Computed properties of HfZrTi6Si8 (Cmmm)

This crystal was modelled from HfTi3Si4 (Pmm2; itself made from TiSi by substitution) by replacing 50% of the Hf by Zr in an ordered pattern.

Method
VASP relaxed the cell in PBEsol, with PBE PAW potentials (Si, Ti_sv, Zr_sv, Hf_pv), a 450 eV cutoff, Gaussian smearing of 0.1 eV. A copy was also relaxed with the machine-learned potential PET-OMat-S.

Computing times, on virtual CPUs of a shared server
Method | k-points | One run
PBEsol (VASP) | 5×5×4 | 4.2 min on 2 CPUs
PET-OMat-S | n/a | under 1 s on 1 CPU
One run is the wall time to compute the 16-atom cell from scratch, at fixed geometry with those k-points, plus any analysis of its bands, orbitals and charges, which differs between methods.

A machine-learned potential finds that this structure, once disturbed, distorts and gains at least 269 meV per atom. The density of states is a broadened average over interpolated bands, and can be 20% or more from the value at the Fermi level itself. The k-mesh alone can make changes of about 3% in the density of states, so its trend here is hardly resolved.

Properties
Property | PBEsol | PET-OMat-S
Formation energy (eV/atom) | −0.592 | −0.506
Volume per atom (Å³) | 14.92 | 15.51
Density of states within 0.4 eV of E_F (states/eV per atom) | 0.58 | n/a

It has no band gap in PBEsol, and the states at the Fermi level are mainly Ti d.

Stability
At 0 K, PET-OMat-S finds it unstable, with imaginary vibration at the zone centre (down to 90i cm⁻¹).

Structure
The crystal is orthorhombic, Cmmm (No. 65), with a = 7.307 Å, b = 8.542 Å, c = 7.650 Å. Its sites are Si 8n (0, 0.252, 0.256), 8o (0.251, 0, 0.260); Ti 2d (0, 0, 1/2), 2c (0, 1/2, 1/2), 4f (1/4, 1/4, 1/2), 4e (1/4, 1/4, 0); Zr 2a (0, 0, 0); Hf 2b (0, 1/2, 0).